Relaxed structures: Ba4Nb2O9

In Ba4Nb2O9, one Ba atom in 8 (site 3 of 3) was replaced by Sr or Cs. All runs used one cell of 30 atoms, in which the atoms and the lattice relaxed.

Ba4Nb2O9 (P63/m), relaxed in r2SCAN+rVV10:
{"group": "P6_3/m", "cell": {"a": 6.064, "c": 16.453}, "sites": [["Ba", "2a", 0, 0, 0.25], ["Ba", "2b", 0, 0, 0], ["Ba", "4f", "1/3", "2/3", 0.1341], ["Nb", "4f", "1/3", "2/3", 0.659], ["O", "6h", 0.0418, 0.5679, 0.75], ["O", "12i", 0.1103, 0.3538, 0.6086]]}

Sr substituting for Ba (site 3 of 3) in Ba4Nb2O9 (P63/m), 1 in 8, relaxed in HSE06:
30
Lattice="6.045 0 0 -3.0225 5.2351 0 0 0 16.5299" pbc="T T T"
Ba 0 0 0.046
O 4.052 0.409 1.756
O 1.35 1.521 1.756
O 3.665 3.305 1.756
Sr 0 3.49 2.47
Nb 3.022 1.745 2.571
O 2.679 0.233 4.104
O 4.504 2.204 4.104
O 1.885 2.799 4.104
Ba 0 0 4.181
Nb 3.022 1.745 5.589
Ba 0 3.49 6.07
O 4.22 0.569 6.433
O 1.405 1.296 6.433
O 3.442 3.37 6.433
Ba 0 0 8.282
O -0.419 1.87 10.051
O 1.612 3.937 10.051
O -1.193 4.663 10.051
Ba 3.022 1.745 10.535
Nb 0 3.49 10.9
Ba 0 0 12.436
O 1.167 2.478 12.395
O -1.46 2.986 12.395
O 0.293 5.007 12.395
Nb 0 3.49 13.903
Ba 3.022 1.745 14.316
O -0.396 1.852 14.722
O 1.616 3.966 14.722
O -1.22 4.652 14.722

Sr substituting for Ba (site 3 of 3) in Ba4Nb2O9 (P63/m), 1 in 8, relaxed in PBEsol:
30
Lattice="6.0036 0 0 -3.0018 5.1993 0 0 0 16.4631" pbc="T T T"
Ba 0 0 0.047
O 4.042 0.391 1.746
O 1.319 1.503 1.746
O 3.644 3.305 1.746
Sr 0 3.466 2.453
Nb 3.002 1.733 2.559
O 2.666 0.214 4.085
O 4.486 2.202 4.085
O 1.854 2.784 4.085
Ba 0 0 4.163
Nb 3.002 1.733 5.566
Ba 0 3.466 6.029
O 4.212 0.551 6.404
O 1.373 1.276 6.404
O 3.42 3.372 6.404
Ba 0 0 8.247
O -0.419 1.833 10.016
O 1.623 3.92 10.016
O -1.205 4.645 10.016
Ba 3.002 1.733 10.496
Nb 0 3.466 10.861
O 1.177 2.454 12.35
O -1.465 2.953 12.35
O 0.288 4.991 12.35
Ba 0 0 12.384
Nb 0 3.466 13.852
Ba 3.002 1.733 14.256
O -0.396 1.816 14.666
O 1.627 3.948 14.666
O -1.231 4.634 14.666

Sr substituting for Ba (site 3 of 3) in Ba4Nb2O9 (P63/m), 1 in 8, relaxed in r2SCAN:
30
Lattice="6.0531 0 0 -3.0265 5.2421 0 0 0 16.5641" pbc="T T T"
Ba 0 0 0.046
O 4.07 0.406 1.76
O 1.343 1.514 1.76
O 3.666 3.322 1.76
Sr 0 3.495 2.472
Nb 3.027 1.747 2.576
O 2.697 0.223 4.111
O 4.512 2.225 4.111
O 1.871 2.795 4.111
Ba 0 0 4.179
Nb 3.027 1.747 5.601
Ba 0 3.495 6.097
O 4.246 0.577 6.444
O 1.403 1.277 6.444
O 3.431 3.388 6.444
Ba 0 0 8.296
O -0.399 1.858 10.075
O 1.617 3.967 10.075
O -1.218 4.659 10.075
Ba 3.027 1.747 10.542
Nb 0 3.495 10.926
O 1.189 2.493 12.422
O -1.462 2.965 12.422
O 0.273 5.025 12.422
Ba 0 0 12.455
Nb 0 3.495 13.934
Ba 3.027 1.747 14.36
O -0.376 1.841 14.752
O 1.62 3.997 14.752
O -1.245 4.647 14.752

Sr substituting for Ba (site 3 of 3) in Ba4Nb2O9 (P63/m), 1 in 8, relaxed in r2SCAN+rVV10:
30
Lattice="6.0303 0 0 -3.0152 5.2224 0 0 0 16.4598" pbc="T T T"
Ba 0 0 0.048
O 4.058 0.401 1.741
O 1.333 1.507 1.741
O 3.654 3.314 1.741
Sr 0 3.482 2.446
Nb 3.015 1.741 2.555
Ba 0 0 4.15
O 2.692 0.217 4.085
O 4.497 2.223 4.085
O 1.857 2.783 4.085
Nb 3.015 1.741 5.568
Ba 0 3.482 6.079
O 4.238 0.575 6.407
O 1.394 1.265 6.407
O 3.414 3.383 6.407
Ba 0 0 8.242
O -0.393 1.845 10.007
O 1.614 3.96 10.007
O -1.221 4.64 10.007
Ba 3.015 1.741 10.458
Nb 0 3.482 10.856
O 1.194 2.487 12.345
O -1.458 2.945 12.345
O 0.264 5.013 12.345
Ba 0 0 12.375
Nb 0 3.482 13.851
Ba 3.015 1.741 14.29
O -0.368 1.826 14.664
O 1.618 3.991 14.664
O -1.25 4.628 14.664

Cs substituting for Ba (site 3 of 3) in Ba4Nb2O9 (P63/m), 1 in 8, spin-polarized, relaxed in HSE06:
30
Lattice="6.1463 0 0 -3.0732 5.3229 0 0 0 16.494" pbc="T T T"
Cs -0.015 3.555 1.428
O 4.446 0.836 1.857
O 1.546 1.051 1.857
O 3.183 3.455 1.857
Nb 3.058 1.781 2.655
Ba 6.131 0.006 3.849
O 2.728 0.35 4.245
O 4.462 2.21 4.245
O 1.984 2.781 4.245
Nb 3.058 1.781 5.801
Ba -0.015 3.555 5.923
O 4.179 0.518 6.599
O 1.404 1.442 6.599
O 3.591 3.382 6.599
Ba 6.131 0.006 8.265
O -0.463 1.921 10.081
O 1.624 3.984 10.081
O -1.206 4.76 10.081
Ba 3.058 1.781 10.478
Nb -0.015 3.555 10.891
Ba 6.131 0.006 12.348
O 1.126 2.499 12.399
O -1.5 3.095 12.399
O 0.329 5.071 12.399
Nb -0.015 3.555 13.889
Ba 3.058 1.781 14.226
O -0.485 1.943 14.742
O 1.616 3.954 14.742
O -1.176 4.768 14.742
Ba 6.131 0.006 16.473

Cs substituting for Ba (site 3 of 3) in Ba4Nb2O9 (P63/m), 1 in 8, spin-polarized, relaxed in PBEsol:
30
Lattice="6.0944 0 0 -3.0472 5.2779 0 0 0 16.395" pbc="T T T"
Cs -0.015 3.525 1.53
O 4.438 0.829 1.847
O 1.518 1.017 1.847
O 3.141 3.451 1.847
Nb 3.032 1.766 2.653
Ba 6.079 0.006 3.895
O 2.726 0.302 4.201
O 4.453 2.232 4.201
O 1.918 2.763 4.201
Nb 3.032 1.766 5.726
Ba -0.015 3.525 5.862
O 4.183 0.514 6.53
O 1.373 1.395 6.53
O 3.541 3.388 6.53
Ba 6.079 0.006 8.21
O -0.462 1.879 10.016
O 1.634 3.961 10.016
O -1.217 4.735 10.016
Ba 3.032 1.766 10.425
Nb -0.015 3.525 10.822
Ba 6.079 0.006 12.286
O 1.137 2.472 12.322
O -1.503 3.053 12.322
O 0.321 5.049 12.322
Nb -0.015 3.525 13.809
Ba 3.032 1.766 14.153
O -0.482 1.898 14.65
O 1.627 3.934 14.65
O -1.19 4.742 14.65
Ba 6.079 0.006 16.39

Cs substituting for Ba (site 3 of 3) in Ba4Nb2O9 (P63/m), 1 in 8, spin-polarized, relaxed in r2SCAN:
30
Lattice="6.1489 0 0 -3.0745 5.3251 0 0 0 16.5055" pbc="T T T"
Cs -0.015 3.556 1.488
O 4.467 0.846 1.861
O 1.545 1.03 1.861
O 3.165 3.468 1.861
Nb 3.059 1.781 2.659
Ba 6.134 0.006 3.923
O 2.77 0.316 4.232
O 4.473 2.264 4.232
O 1.935 2.764 4.232
Nb 3.059 1.781 5.771
Ba -0.015 3.556 5.947
O 4.232 0.545 6.567
O 1.402 1.385 6.567
O 3.544 3.415 6.567
Ba 6.134 0.006 8.277
O -0.449 1.91 10.082
O 1.628 4.004 10.082
O -1.224 4.755 10.082
Ba 3.059 1.781 10.485
Nb -0.015 3.556 10.896
Ba 6.134 0.006 12.378
O 1.148 2.511 12.405
O -1.502 3.072 12.405
O 0.309 5.086 12.405
Nb -0.015 3.556 13.899
Ba 3.059 1.781 14.263
O -0.464 1.925 14.748
O 1.622 3.984 14.748
O -1.203 4.76 14.748
Ba 6.134 0.006 16.502

Cs substituting for Ba (site 3 of 3) in Ba4Nb2O9 (P63/m), 1 in 8, spin-polarized, relaxed in r2SCAN+rVV10:
30
Lattice="6.1206 0 0 -3.0603 5.3006 0 0 0 16.4044" pbc="T T T"
Ba 6.106 0.006 0.001
Cs -0.015 3.54 1.484
O 4.455 0.842 1.845
O 1.534 1.018 1.845
O 3.147 3.46 1.845
Nb 3.045 1.773 2.639
Ba 6.106 0.006 3.923
O 2.772 0.302 4.203
O 4.456 2.272 4.203
O 1.908 2.745 4.203
Nb 3.045 1.773 5.73
Ba -0.015 3.54 5.94
O 4.228 0.547 6.523
O 1.392 1.362 6.523
O 3.516 3.411 6.523
Ba 6.106 0.006 8.231
O -0.443 1.894 10.011
O 1.625 3.993 10.011
O -1.227 4.734 10.011
Ba 3.045 1.773 10.406
Nb -0.015 3.54 10.824
Ba 6.106 0.006 12.31
O 1.154 2.503 12.326
O -1.498 3.047 12.326
O 0.299 5.071 12.326
Nb -0.015 3.54 13.814
Ba 3.045 1.773 14.196
O -0.454 1.907 14.658
O 1.619 3.976 14.658
O -1.21 4.737 14.658
